Relaxed structures: YScInN3

Biaxial strain was applied to YScInN3 in the (100) plane. Positive strain is tensile. The atoms and the rest of the lattice relaxed, so that the only stress is the imposed one.

YScInN3 (I4mm), -2% biaxial strain in the (100) plane, relaxed in r2SCAN:
{"group": "Imm2", "cell": {"a": 3.262, "b": 3.368, "c": 13.771}, "sites": [["In", "2a", 0, 0, 0.6632], ["N", "2a", 0, 0, 0.1614], ["N", "2a", 0, 0, 0.5014], ["N", "2a", 0, 0, 0.8398], ["Sc", "2a", 0, 0, 0.002], ["Y", "2a", 0, 0, 0.3323]]}

YScInN3 (I4mm), -2% biaxial strain in the (100) plane, relaxed in PBEsol:
{"group": "Imm2", "cell": {"a": 3.241, "b": 3.347, "c": 13.729}, "sites": [["In", "2a", 0, 0, 0.6629], ["N", "2a", 0, 0, 0.1616], ["N", "2a", 0, 0, 0.5008], ["N", "2a", 0, 0, 0.8412], ["Sc", "2a", 0, 0, 0.0013], ["Y", "2a", 0, 0, 0.3321]]}

YScInN3 (I4mm), -1% biaxial strain in the (100) plane, relaxed in r2SCAN:
{"group": "Imm2", "cell": {"a": 3.296, "b": 3.348, "c": 13.912}, "sites": [["In", "2a", 0, 0, 0.6625], ["N", "2a", 0, 0, 0.1615], ["N", "2a", 0, 0, 0.5014], ["N", "2a", 0, 0, 0.8405], ["Sc", "2a", 0, 0, 0.0018], ["Y", "2a", 0, 0, 0.3323]]}

YScInN3 (I4mm), -1% biaxial strain in the (100) plane, relaxed in PBEsol:
{"group": "Imm2", "cell": {"a": 3.274, "b": 3.326, "c": 13.869}, "sites": [["In", "2a", 0, 0, 0.6622], ["N", "2a", 0, 0, 0.1618], ["N", "2a", 0, 0, 0.5008], ["N", "2a", 0, 0, 0.842], ["Sc", "2a", 0, 0, 0.001], ["Y", "2a", 0, 0, 0.3322]]}

YScInN3 (I4mm), +1% biaxial strain in the (100) plane, relaxed in r2SCAN:
{"group": "Imm2", "cell": {"a": 3.311, "b": 3.362, "c": 14.193}, "sites": [["In", "2a", 0, 0, 0.3394], ["N", "2a", 0, 0, 0.1573], ["N", "2a", 0, 0, 0.4985], ["N", "2a", 0, 0, 0.838], ["Sc", "2a", 0, 0, 0.9991], ["Y", "2a", 0, 0, 0.6676]]}

YScInN3 (I4mm), +1% biaxial strain in the (100) plane, relaxed in PBEsol:
{"group": "Imm2", "cell": {"a": 3.289, "b": 3.34, "c": 14.149}, "sites": [["In", "2a", 0, 0, 0.3399], ["N", "2a", 0, 0, 0.1557], ["N", "2a", 0, 0, 0.4992], ["N", "2a", 0, 0, 0.8376], ["Sc", "2a", 0, 0, 0.9999], ["Y", "2a", 0, 0, 0.6677]]}

YScInN3 (I4mm), +2% biaxial strain in the (100) plane, relaxed in r2SCAN (doubtful):
{"group": "Imm2", "cell": {"a": 3.295, "b": 3.396, "c": 14.333}, "sites": [["In", "2a", 0, 0, 0.3408], ["N", "2a", 0, 0, 0.1558], ["N", "2a", 0, 0, 0.4985], ["N", "2a", 0, 0, 0.8377], ["Sc", "2a", 0, 0, 0.9998], ["Y", "2a", 0, 0, 0.6675]]}

YScInN3 (I4mm), +2% biaxial strain in the (100) plane, relaxed in PBEsol:
{"group": "Imm2", "cell": {"a": 3.272, "b": 3.373, "c": 14.289}, "sites": [["In", "2a", 0, 0, 0.3412], ["N", "2a", 0, 0, 0.1543], ["N", "2a", 0, 0, 0.4991], ["N", "2a", 0, 0, 0.8372], ["Sc", "2a", 0, 0, 0.0005], ["Y", "2a", 0, 0, 0.6676]]}

YScInN3 (I4mm), +2% biaxial strain in the (100) plane, other dimensions held, relaxed in r2SCAN:
{"group": "Imm2", "cell": {"a": 3.329, "b": 3.396, "c": 14.333}, "sites": [["In", "2a", 0, 0, 0.3406], ["N", "2a", 0, 0, 0.1561], ["N", "2a", 0, 0, 0.4985], ["N", "2a", 0, 0, 0.8379], ["Sc", "2a", 0, 0, 0.9996], ["Y", "2a", 0, 0, 0.6674]]}

YScInN3 (I4mm), +2% biaxial strain in the (100) plane, other dimensions held, relaxed in PBEsol:
{"group": "Imm2", "cell": {"a": 3.307, "b": 3.373, "c": 14.289}, "sites": [["In", "2a", 0, 0, 0.3411], ["N", "2a", 0, 0, 0.1546], ["N", "2a", 0, 0, 0.4992], ["N", "2a", 0, 0, 0.8374], ["Sc", "2a", 0, 0, 0.0003], ["Y", "2a", 0, 0, 0.6674]]}
